BaEu2Au2 (R-3)

The starting structure is that of Ba3Au2 (R-3), with the Ba on one of its sites replaced by Eu.

VASP relaxed the atoms and the lattice in PBE+U, with PBE PAW potentials (Ba_sv_GW, Eu, Au), a 520 eV cutoff, Gaussian smearing of 0.1 eV, U = 6 eV on Eu f and 4×4×4 k-points along the computed cell's own vectors. The spins are collinear and spin–orbit coupling is left out, so no moment has an orbital part. An atom's moment is the part within a sphere round it, so the atoms' moments needn't add up to the cell's. In a test, a search of spin orders like the one below ended with antiparallel spins for three in four known antiferromagnets, and with parallel ones for seven in eight ferromagnets.

Computing times, on virtual CPUs of a shared Intel Xeon server
Method | k-points | Work | Runs | Total CPU time
PBE+U (VASP) | 4×4×4 | 1 cell of 15 atoms, relaxed | 5 | 60 h
A total includes any relaxation, mostly from another method's geometry, and further runs for band edges, spin states, other properties or references, whose cells and meshes can differ.

The PBE+U formation energy is against the pure elements, each relaxed by the same method, and has no fitted corrections. In a test on known compounds, such values lay typically 0.05 eV per atom from measured enthalpies, and over 0.18 in one case of ten. It doesn't show whether the crystal is stable against other compounds.

Property | Method and value
Net spin moment of the 15-atom cell | PBE+U gives 43.94 μB
Formation energy | PBE+U gives −0.636 eV/atom
Volume | PBE+U gives 34.37 Å³ per atom

In PBE+U the state given has parallel spins, and no gap or one of under 0.1 eV. Its spins started with sizes of 7 μB on Eu. The crystal was first relaxed from a start with parallel spins, and two other patterns of signs were then tried at that geometry. The first state is the one given. The nearest other had antiparallel spins that cancel, and lay within 1 meV per atom of Eu of it, above or below. So small a difference leaves the true order open. The relaxation kept the symmetry of the atoms and their starting spins. Any distortions of under 0.02 Å were then averaged out.

The crystal is trigonal (R-3). Its 15-atom cell in fractional coordinates:
a, b, c = 8.397, 8.397, 8.397 Å; α, β, γ = 71.34°, 71.34°, 71.34°
Ba 0 0 0
Ba 0.797 0.797 0.797
Ba 0.203 0.203 0.203
Eu 0.5957 0.3373 0.8408
Eu 0.3373 0.8408 0.5957
Eu 0.8408 0.5957 0.3373
Eu 0.4043 0.6627 0.1592
Eu 0.6627 0.1592 0.4043
Eu 0.1592 0.4043 0.6627
Au 0.9441 0.1812 0.5908
Au 0.1812 0.5908 0.9441
Au 0.5908 0.9441 0.1812
Au 0.0559 0.8188 0.4092
Au 0.8188 0.4092 0.0559
Au 0.4092 0.0559 0.8188

Spin moments in μB, in the same order of atoms:
PBE+U: 0.01 0.02 0.02 6.78 6.78 6.78 6.78 6.78 6.78 0.00 0.00 0.00 0.00 0.00 0.00